Relaxed structures: Mg6VFeO8

One point defect at a time was put into Mg6VFeO8: O vacancy (next to 2 Fe and 4 Mg); V-on-Mg antisite (site 1 of 3). The perfect cell has 32 atoms. Its lattice was held, and the atoms relaxed.

Mg6VFeO8 (P4/mmm), spin-polarized, relaxed in r2SCAN:
{"group": "P4/mmm", "cell": {"a": 4.22, "c": 8.548}, "sites": [["Fe", "1c", 0.5, 0.5, 0], ["Mg", "1a", 0, 0, 0], ["Mg", "1b", 0, 0, 0.5], ["Mg", "4i", 0, 0.5, 0.2489], ["O", "2e", 0, 0.5, 0.5], ["O", "2f", 0, 0.5, 0], ["O", "2g", 0, 0, 0.2496], ["O", "2h", 0.5, 0.5, 0.2542], ["V", "1d", 0.5, 0.5, 0.5]]}

Mg6VFeO8 (P4/mmm), spin-polarized, relaxed in PBEsol:
{"group": "P4/mmm", "cell": {"a": 4.205, "c": 8.541}, "sites": [["Fe", "1c", 0.5, 0.5, 0], ["Mg", "1a", 0, 0, 0], ["Mg", "1b", 0, 0, 0.5], ["Mg", "4i", 0, 0.5, 0.2467], ["O", "2e", 0, 0.5, 0.5], ["O", "2f", 0, 0.5, 0], ["O", "2g", 0, 0, 0.2502], ["O", "2h", 0.5, 0.5, 0.258], ["V", "1d", 0.5, 0.5, 0.5]]}

A neutral O vacancy (next to 2 Fe and 4 Mg) in Mg6VFeO8 (P4/mmm), 32-atom cell, spin-polarized, relaxed in r2SCAN:
{"group": "Fmmm", "cell": {"a": 8.439, "b": 8.439, "c": 17.095}, "sites": [["Fe", "8h", 0, 0.2175, 0], ["Mg", "8d", 0.25, 0, 0.25], ["Mg", "8g", 0.2383, 0, 0.5], ["Mg", "8i", 0, 0, 0.125], ["Mg", "8i", 0, 0, 0.3782], ["Mg", "16j", 0.25, 0.25, 0.1245], ["O", "4b", 0, 0, 0.5], ["O", "8e", 0.25, 0.25, 0], ["O", "8f", 0.25, 0.25, 0.25], ["O", "8i", 0, 0, 0.2495], ["O", "16m", 0, 0.2499, 0.3724], ["O", "16n", 0.2478, 0, 0.3737], ["V", "8c", 0, 0.25, 0.25]]}

A neutral O vacancy (next to 2 Fe and 4 Mg) in Mg6VFeO8 (P4/mmm), 32-atom cell, spin-polarized, relaxed in PBEsol:
{"group": "Fmmm", "cell": {"a": 8.409, "b": 8.409, "c": 17.082}, "sites": [["Fe", "8h", 0, 0.2209, 0], ["Mg", "8d", 0.25, 0, 0.25], ["Mg", "8g", 0.2417, 0, 0.5], ["Mg", "8i", 0, 0, 0.1234], ["Mg", "8i", 0, 0, 0.3788], ["Mg", "16j", 0.25, 0.25, 0.1232], ["O", "4b", 0, 0, 0.5], ["O", "8e", 0.25, 0.25, 0], ["O", "8f", 0.25, 0.25, 0.25], ["O", "8i", 0, 0, 0.2491], ["O", "16m", 0, 0.2496, 0.3703], ["O", "16n", 0.2476, 0, 0.3734], ["V", "8c", 0, 0.25, 0.25]]}

A neutral V-on-Mg antisite (site 1 of 3) in Mg6VFeO8 (P4/mmm), 32-atom cell, spin-polarized, relaxed in r2SCAN:
{"group": "I4/mmm", "cell": {"a": 5.967, "c": 17.095}, "sites": [["Fe", "4c", 0, 0.5, 0], ["Mg", "2b", 0, 0, 0.5], ["Mg", "4e", 0, 0, 0.2505], ["Mg", "16m", 0.2499, 0.2499, 0.1244], ["O", "4e", 0, 0, 0.1269], ["O", "4e", 0, 0, 0.3743], ["O", "8f", 0.25, 0.25, 0.25], ["O", "8g", 0, 0.5, 0.1267], ["O", "8h", 0.2442, 0.2442, 0.5], ["V", "2a", 0, 0, 0], ["V", "4d", 0, 0.5, 0.25]]}

A neutral V-on-Mg antisite (site 1 of 3) in Mg6VFeO8 (P4/mmm), 32-atom cell, spin-polarized, relaxed in PBEsol:
{"group": "I4/mmm", "cell": {"a": 5.946, "c": 17.082}, "sites": [["Fe", "4c", 0, 0.5, 0], ["Mg", "2b", 0, 0, 0.5], ["Mg", "4e", 0, 0, 0.2505], ["Mg", "16m", 0.2499, 0.2499, 0.1233], ["O", "4e", 0, 0, 0.126], ["O", "4e", 0, 0, 0.375], ["O", "8f", 0.25, 0.25, 0.25], ["O", "8g", 0, 0.5, 0.1288], ["O", "8h", 0.2481, 0.2481, 0.5], ["V", "2a", 0, 0, 0], ["V", "4d", 0, 0.5, 0.25]]}
